Relaxed structures: SnO

In a sheet of SnO, every Sn atom was replaced by Ni, Cu, Zn or Pb. Each began in the structure of SnO, and the atoms and the in-plane lattice relaxed within its symmetry.

A sheet of CuO, relaxed in PBE (VASP):
4
Lattice="3.8664 0 0 0 3.8664 0 0 0 15.3038" pbc="T T F"
Cu 1.933 0 7.391
O 0 0 7.652
O 1.933 1.933 7.652
Cu 0 1.933 7.913

A sheet of NiO, held on the lattice of SnO, spin-polarized, relaxed in PBE (VASP):
4
Lattice="3.8494 0 0 0 3.8494 0 0 0 15.3236" pbc="T T F"
O 0 0 7.662
Ni 1.925 0 7.664
Ni 0 1.925 7.66
O 1.925 1.925 7.662
